Relaxed structures: GeSiO4

A uniaxial stress strained GeSiO4 along [001]. Positive strain is tensile. Indices refer to the conventional cell of the ordered crystal (C2221). On the tetragonal axes of the simpler crystal in which Si and Ge aren't told apart, [001] is of the type <001>. The atoms and the rest of the lattice relaxed, so that the only stress is the imposed one.

GeSiO4 (C2221), -1% uniaxial strain along [001], relaxed in PBEsol (VASP):
{"group": "C222_1", "cell": {"a": 7.078, "b": 7.083, "c": 6.943}, "sites": [["Ge", "4a", 0.1849, 0.5, 0.5], ["O", "8c", 0.0386, 0.3103, 0.5573], ["O", "8c", 0.1822, 0.0508, 0.7954], ["Si", "4b", 0, 0.1846, 0.75]]}

GeSiO4 (C2221), +1% uniaxial strain along [001], relaxed in PBEsol (VASP):
{"group": "C222_1", "cell": {"a": 7.074, "b": 7.078, "c": 7.084}, "sites": [["Ge", "4a", 0.1878, 0.5, 0.5], ["O", "8c", 0.0415, 0.3115, 0.5609], ["O", "8c", 0.1812, 0.0531, 0.7988], ["Si", "4b", 0, 0.1871, 0.75]]}

GeSiO4 (C2221), +2% uniaxial strain along [001], relaxed in PBEsol (VASP):
{"group": "C222_1", "cell": {"a": 7.071, "b": 7.074, "c": 7.154}, "sites": [["Ge", "4a", 0.1891, 0.5, 0.5], ["O", "8c", 0.0429, 0.3121, 0.5626], ["O", "8c", 0.1807, 0.0542, 0.8004], ["Si", "4b", 0, 0.1883, 0.75]]}

GeSiO4 (C2221), +2% uniaxial strain along [001], other dimensions held, relaxed in PBEsol (VASP):
{"group": "C222_1", "cell": {"a": 7.076, "b": 7.08, "c": 7.154}, "sites": [["Ge", "4a", 0.1893, 0.5, 0.5], ["O", "8c", 0.0432, 0.3124, 0.5627], ["O", "8c", 0.1805, 0.0545, 0.8006], ["Si", "4b", 0, 0.1885, 0.75]]}
